Relaxed structures: Ni4SiGe3

A uniaxial stress strained Ni4SiGe3 along [100]. Positive strain is tensile. Indices refer to the conventional cell of the ordered crystal (Pm). The atoms and the rest of the lattice relaxed, so that the only stress is the imposed one.

Ni4SiGe3 (Pm), relaxed in PBE (VASP):
{"group": "Pm", "cell": {"a": 5.358, "b": 3.437, "c": 5.804, "beta": 90.02}, "sites": [["Ge", "1a", 0.1863, 0, 0.5874], ["Ge", "1a", 0.6863, 0, 0.9174], ["Ge", "1b", 0.8096, 0.5, 0.4115], ["Ni", "1a", 0.0173, 0, 0.185], ["Ni", "1a", 0.4976, 0, 0.3026], ["Ni", "1b", 0.491, 0.5, 0.6942], ["Ni", "1b", 0.9992, 0.5, 0.8178], ["Si", "1b", 0.3126, 0.5, 0.0841]]}

Ni4SiGe3 (Pm), +0.5% uniaxial strain along [100], relaxed in PBE (VASP):
{"group": "Pm", "cell": {"a": 5.385, "b": 3.427, "c": 5.8, "beta": 90.04}, "sites": [["Ge", "1a", 0.1864, 0, 0.587], ["Ge", "1a", 0.6865, 0, 0.9179], ["Ge", "1b", 0.8094, 0.5, 0.412], ["Ni", "1a", 0.0174, 0, 0.1848], ["Ni", "1a", 0.4972, 0, 0.3029], ["Ni", "1b", 0.4911, 0.5, 0.6939], ["Ni", "1b", 0.9994, 0.5, 0.818], ["Si", "1b", 0.3126, 0.5, 0.0836]]}

Ni4SiGe3 (Pm), +1% uniaxial strain along [100], relaxed in PBE (VASP):
{"group": "Pm", "cell": {"a": 5.412, "b": 3.416, "c": 5.799, "beta": 90.05}, "sites": [["Ge", "1a", 0.1864, 0, 0.5865], ["Ge", "1a", 0.6868, 0, 0.9184], ["Ge", "1b", 0.8093, 0.5, 0.4125], ["Ni", "1a", 0.0175, 0, 0.1846], ["Ni", "1a", 0.4967, 0, 0.3031], ["Ni", "1b", 0.4911, 0.5, 0.6936], ["Ni", "1b", 0.9996, 0.5, 0.8182], ["Si", "1b", 0.3126, 0.5, 0.083]]}

Ni4SiGe3 (Pm), +1.5% uniaxial strain along [100], relaxed in PBE (VASP):
{"group": "Pm", "cell": {"a": 5.438, "b": 3.403, "c": 5.799, "beta": 90.06}, "sites": [["Ge", "1a", 0.1864, 0, 0.5859], ["Ge", "1a", 0.687, 0, 0.9192], ["Ge", "1b", 0.809, 0.5, 0.4131], ["Ni", "1a", 0.0177, 0, 0.1844], ["Ni", "1a", 0.4962, 0, 0.3034], ["Ni", "1b", 0.4911, 0.5, 0.6934], ["Ni", "1b", 0.9999, 0.5, 0.8184], ["Si", "1b", 0.3126, 0.5, 0.0822]]}

Ni4SiGe3 (Pm), +1.5% uniaxial strain along [100], relaxed in r2SCAN (VASP):
{"group": "Pm", "cell": {"a": 5.369, "b": 3.368, "c": 5.748, "beta": 90.05}, "sites": [["Ge", "1a", 0.1869, 0, 0.5845], ["Ge", "1a", 0.6869, 0, 0.92], ["Ge", "1b", 0.8094, 0.5, 0.4148], ["Ni", "1a", 0.0155, 0, 0.1858], ["Ni", "1a", 0.4966, 0, 0.3028], ["Ni", "1b", 0.0001, 0.5, 0.8168], ["Ni", "1b", 0.4919, 0.5, 0.6941], ["Si", "1b", 0.3126, 0.5, 0.0812]]}

Ni4SiGe3 (Pm), +1.5% uniaxial strain along [100], other dimensions held, relaxed in PBE (VASP):
{"group": "Pm", "cell": {"a": 5.438, "b": 3.437, "c": 5.804, "beta": 90.02}, "sites": [["Ge", "1a", 0.1869, 0, 0.587], ["Ge", "1a", 0.6874, 0, 0.9179], ["Ge", "1b", 0.8087, 0.5, 0.412], ["Ni", "1a", 0.0173, 0, 0.1848], ["Ni", "1a", 0.4961, 0, 0.3026], ["Ni", "1b", 0.0002, 0.5, 0.8181], ["Ni", "1b", 0.4913, 0.5, 0.6941], ["Si", "1b", 0.3121, 0.5, 0.0834]]}
